Relaxed structures: LaPtZn2

In LaPtZn2, every Pt atom was replaced by Cu, Ag or Au. Each began in the structure of LaPtZn2, and the atoms and the lattice relaxed within its symmetry.

LaPtZn2 (R3m), relaxed in PBEsol (our DFT code):
{"group": "R3m", "cell": {"a": 4.4, "c": 14.707}, "sites": [["La", "3a", 0, 0, 0.9996], ["Pt", "3a", 0, 0, 0.7999], ["Zn", "3a", 0, 0, 0.2027], ["Zn", "3a", 0, 0, 0.4759]]}

LaPtZn2 (R3m), relaxed in vdW-DF-C09 (SIESTA):
{"group": "R3m", "cell": {"a": 4.399, "c": 14.556}, "sites": [["La", "3a", 0, 0, 0.9986], ["Pt", "3a", 0, 0, 0.7951], ["Zn", "3a", 0, 0, 0.2033], ["Zn", "3a", 0, 0, 0.481]]}

LaCuZn2 (R3m), relaxed in PBEsol (our DFT code):
{"group": "R3m", "cell": {"a": 4.243, "c": 15.006}, "sites": [["Cu", "3a", 0, 0, 0.2021], ["La", "3a", 0, 0, 0.0028], ["Zn", "3a", 0, 0, 0.5169], ["Zn", "3a", 0, 0, 0.8003]]}

LaCuZn2 (R3m), relaxed in vdW-DF-C09 (SIESTA):
{"group": "R3m", "cell": {"a": 4.265, "c": 14.57}, "sites": [["Cu", "3a", 0, 0, 0.7938], ["La", "3a", 0, 0, 0.9969], ["Zn", "3a", 0, 0, 0.202], ["Zn", "3a", 0, 0, 0.4853]]}

LaAgZn2 (R3m), relaxed in PBEsol (our DFT code) (doubtful: two programs disagree under PBEsol):
{"group": "R3m", "cell": {"a": 4.425, "c": 14.902}, "sites": [["Ag", "3a", 0, 0, 0.2175], ["La", "3a", 0, 0, 0.0105], ["Zn", "3a", 0, 0, 0.4932], ["Zn", "3a", 0, 0, 0.8009]]}

LaAgZn2 (R3m), relaxed in vdW-DF-C09 (SIESTA):
{"group": "R3m", "cell": {"a": 4.425, "c": 14.711}, "sites": [["Ag", "3a", 0, 0, 0.7811], ["La", "3a", 0, 0, 0.9898], ["Zn", "3a", 0, 0, 0.201], ["Zn", "3a", 0, 0, 0.5061]]}

LaAuZn2 (R3m), relaxed in PBEsol (our DFT code):
{"group": "R3m", "cell": {"a": 4.412, "c": 14.961}, "sites": [["Au", "3a", 0, 0, 0.7839], ["La", "3a", 0, 0, 0.9926], ["Zn", "3a", 0, 0, 0.201], ["Zn", "3a", 0, 0, 0.5004]]}

LaAuZn2 (R3m), relaxed in vdW-DF-C09 (SIESTA):
{"group": "R3m", "cell": {"a": 4.425, "c": 14.659}, "sites": [["Au", "3a", 0, 0, 0.7812], ["La", "3a", 0, 0, 0.9921], ["Zn", "3a", 0, 0, 0.2032], ["Zn", "3a", 0, 0, 0.5016]]}

LaCuZn2 (R3m), held on the lattice of LaPtZn2, relaxed in r2SCAN (our DFT code):
{"group": "R3m", "cell": {"a": 4.424, "c": 15.011}, "sites": [["Cu", "3a", 0, 0, 0.8017], ["La", "3a", 0, 0, 0.9978], ["Zn", "3a", 0, 0, 0.2003], ["Zn", "3a", 0, 0, 0.4782]]}

LaCuZn2 (R3m), held on the lattice of LaPtZn2, relaxed in PBEsol (our DFT code):
{"group": "R3m", "cell": {"a": 4.4, "c": 14.707}, "sites": [["Cu", "3a", 0, 0, 0.2006], ["La", "3a", 0, 0, 0.0025], ["Zn", "3a", 0, 0, 0.5204], ["Zn", "3a", 0, 0, 0.7985]]}

LaCuZn2 (R3m), held on the lattice of LaPtZn2, relaxed in vdW-DF-C09 (SIESTA):
{"group": "R3m", "cell": {"a": 4.399, "c": 14.556}, "sites": [["Cu", "3a", 0, 0, 0.2052], ["La", "3a", 0, 0, 0.0031], ["Zn", "3a", 0, 0, 0.5158], ["Zn", "3a", 0, 0, 0.7979]]}
